Relaxed structures: Ca3Ag3PAs2

In Ca3Ag3PAs2, every As atom was replaced by Sb or Bi. Each began in the structure of Ca3Ag3PAs2, and the atoms and the lattice relaxed within its symmetry.

Ca3Ag3PSb2 (P-6), held on the lattice of Ca3Ag3PAs2, relaxed in PBEsol:
{"group": "P-6", "cell": {"a": 7.036, "c": 4.218}, "sites": [["Ag", "3k", 0.4004, 0.0866, 0.5], ["Ca", "3j", 0.0877, 0.7691, 0], ["P", "1b", 0, 0, 0.5], ["Sb", "1d", "1/3", "2/3", 0.5], ["Sb", "1e", "2/3", "1/3", 0]]}
